Crystal record: Mn2InSb (P-6m2)

This crystal was modelled from Fe2InSb (P-6m2; itself made from FeGe by substitution) by replacing Fe by Mn.

Method
Structure relaxed by PBEsol in the program Quantum ESPRESSO. Also run on that structure: rSCAN (VASP). Relaxed separately: the machine-learned potential SevenNet-l3i5.

Computing times, on virtual CPUs of a shared server
Method | k-points | One run
PBEsol (Quantum ESPRESSO) | 7×7×4 | 3.5 min on 16 CPUs
rSCAN (VASP) | 7×7×4 | not given
SevenNet-l3i5 | n/a | under 1 s on 1 CPU
One run is the wall time to compute the 12-atom cell from scratch, at fixed geometry with those k-points, plus any analysis of its bands, orbitals and charges, which differs between methods.

The density of states is a broadened average over interpolated bands, and can be 20% or more from the value at the Fermi level itself. The formation energy's elemental references include antiferromagnetic fcc Mn. The spins were started parallel, and another order may lie lower.

Structure
The crystal is hexagonal, P-6m2 (No. 187), with a = 5.320 Å, c = 8.817 Å. Its sites are Mn 3j (0.5021, 0.0042, 0), 3k (0.5009, 0.0018, 1/2); In 2h (1/3, 2/3, 0.251), 1b (0, 0, 1/2); Sb 1a (0, 0, 0), 2i (2/3, 1/3, 0.253).

Stability
At 0 K, SevenNet-l3i5 finds no imaginary vibration in a supercell of 48 atoms. In PBEsol it is unstable against its elements.

Properties
Property | PBEsol | SevenNet-l3i5 | rSCAN
Formation energy (eV/atom) | 0.064 | 0.058 | n/a
Spin moment per atom (μB) | 1.13 | n/a | 1.30
Volume per atom (Å³) | 18.01 | 19.44 | n/a
Bulk modulus (GPa) | n/a | 80 | n/a
Density of states within 0.4 eV of E_F (states/eV per atom) | 0.72 | n/a | 0.63

It has no band gap in PBEsol, and the states at the Fermi level are mainly Mn d.